Relaxed structures: Sr2Sb

In Sr2Sb, a fraction x of the Sb atoms was replaced by As. Every composition used one cell of 12 atoms with 4 of these sites, and the atoms and the lattice relaxed.

Sr2Sb (I4/mmm), relaxed in GAM (VASP):
{"group": "I4/mmm", "cell": {"a": 5.15, "c": 18.119}, "sites": [["Sb", "4e", 0, 0, 0.3631], ["Sr", "4c", 0, 0.5, 0], ["Sr", "4e", 0, 0, 0.1764]]}

Sr2Sb (started in I4/mmm), relaxed in HSEsol (our DFT code):
{"group": "Fmmm", "cell": {"a": 7.046, "b": 7.047, "c": 17.621}, "sites": [["Sb", "8i", 0, 0, 0.3654], ["Sr", "8e", 0.25, 0.25, 0], ["Sr", "8i", 0, 0, 0.1779]]}

Sr2Sb (started in I4/mmm), relaxed in LDA (SIESTA):
{"group": "Fmmm", "cell": {"a": 6.87, "b": 6.873, "c": 17.473}, "sites": [["Sb", "8i", 0, 0, 0.3649], ["Sr", "8e", 0.25, 0.25, 0], ["Sr", "8i", 0, 0, 0.178]]}

Sr8Sb3As (Amm2), relaxed in PBEsol (our DFT code):
{"group": "Amm2", "cell": {"a": 6.951, "b": 6.949, "c": 17.389}, "sites": [["As", "2a", 0, 0, 0.3698], ["Sb", "2a", 0, 0, 0.6354], ["Sb", "2b", 0.5, 0, 0.1342], ["Sb", "2b", 0.5, 0, 0.8638], ["Sr", "2a", 0, 0, 0.1856], ["Sr", "2a", 0, 0, 0.8225], ["Sr", "2b", 0.5, 0, 0.3222], ["Sr", "2b", 0.5, 0, 0.6761], ["Sr", "8f", 0.2466, 0.2479, 0.4976]]}

Sr8Sb3As (Amm2), relaxed in HSEsol (our DFT code):
{"group": "Amm2", "cell": {"a": 6.979, "b": 6.976, "c": 17.406}, "sites": [["As", "2a", 0, 0, 0.6304], ["Sb", "2a", 0, 0, 0.3646], ["Sb", "2b", 0.5, 0, 0.1361], ["Sb", "2b", 0.5, 0, 0.8657], ["Sr", "2a", 0, 0, 0.1773], ["Sr", "2a", 0, 0, 0.815], ["Sr", "2b", 0.5, 0, 0.3241], ["Sr", "2b", 0.5, 0, 0.6775], ["Sr", "8f", 0.2465, 0.2479, 0.5023]]}

Sr4SbAs (Cmcm), relaxed in PBEsol (our DFT code):
{"group": "Cmcm", "cell": {"a": 6.873, "b": 17.165, "c": 6.896}, "sites": [["As", "4c", 0, 0.1195, 0.25], ["Sb", "4c", 0, 0.3869, 0.25], ["Sr", "4c", 0, 0.0653, 0.75], ["Sr", "4c", 0, 0.4253, 0.75], ["Sr", "8d", 0.25, 0.25, 0]]}

Sr4SbAs (Cmcm), relaxed in GAM (VASP):
{"group": "Cmcm", "cell": {"a": 7.139, "b": 17.683, "c": 7.156}, "sites": [["As", "4c", 0, 0.1168, 0.25], ["Sb", "4c", 0, 0.389, 0.25], ["Sr", "4c", 0, 0.0669, 0.75], ["Sr", "4c", 0, 0.4243, 0.75], ["Sr", "8d", 0.25, 0.25, 0]]}

Sr4SbAs (Cmcm), relaxed in HSEsol (our DFT code):
{"group": "Cmcm", "cell": {"a": 6.901, "b": 17.189, "c": 6.921}, "sites": [["As", "4c", 0, 0.1192, 0.25], ["Sb", "4c", 0, 0.3868, 0.25], ["Sr", "4c", 0, 0.0657, 0.75], ["Sr", "4c", 0, 0.4252, 0.75], ["Sr", "8d", 0.25, 0.25, 0]]}

Sr4SbAs (Cmcm), relaxed in LDA (SIESTA):
{"group": "Cmcm", "cell": {"a": 6.739, "b": 17.034, "c": 6.763}, "sites": [["As", "4c", 0, 0.3809, 0.25], ["Sb", "4c", 0, 0.1124, 0.25], ["Sr", "4c", 0, 0.0753, 0.75], ["Sr", "4c", 0, 0.4341, 0.75], ["Sr", "8d", 0.25, 0.25, 0]]}

Sr8SbAs3 (Amm2), relaxed in PBEsol (our DFT code):
{"group": "Amm2", "cell": {"a": 6.81, "b": 6.804, "c": 16.942}, "sites": [["As", "2a", 0, 0, 0.368], ["As", "2b", 0.5, 0, 0.1316], ["As", "2b", 0.5, 0, 0.8672], ["Sb", "2a", 0, 0, 0.6363], ["Sr", "2a", 0, 0, 0.1824], ["Sr", "2a", 0, 0, 0.825], ["Sr", "2b", 0.5, 0, 0.3163], ["Sr", "2b", 0.5, 0, 0.6824], ["Sr", "8f", 0.2536, 0.2483, 0.9977]]}

Sr8SbAs3 (Amm2), relaxed in HSEsol (our DFT code):
{"group": "Amm2", "cell": {"a": 6.84, "b": 6.838, "c": 16.955}, "sites": [["As", "2a", 0, 0, 0.3676], ["As", "2b", 0.5, 0, 0.132], ["As", "2b", 0.5, 0, 0.8669], ["Sb", "2a", 0, 0, 0.6365], ["Sr", "2a", 0, 0, 0.182], ["Sr", "2a", 0, 0, 0.8253], ["Sr", "2b", 0.5, 0, 0.3167], ["Sr", "2b", 0.5, 0, 0.682], ["Sr", "8f", 0.2536, 0.2482, 0.9978]]}

Sr2As (I4/mmm), relaxed in GAM (VASP):
{"group": "I4/mmm", "cell": {"a": 4.956, "c": 17.196}, "sites": [["As", "4e", 0, 0, 0.3649], ["Sr", "4c", 0, 0.5, 0], ["Sr", "4e", 0, 0, 0.1811]]}

Sr2As (I4/mmm), relaxed in HSEsol (our DFT code):
{"group": "I4/mmm", "cell": {"a": 4.782, "c": 16.724}, "sites": [["As", "4e", 0, 0, 0.3666], ["Sr", "4c", 0, 0.5, 0], ["Sr", "4e", 0, 0, 0.1811]]}
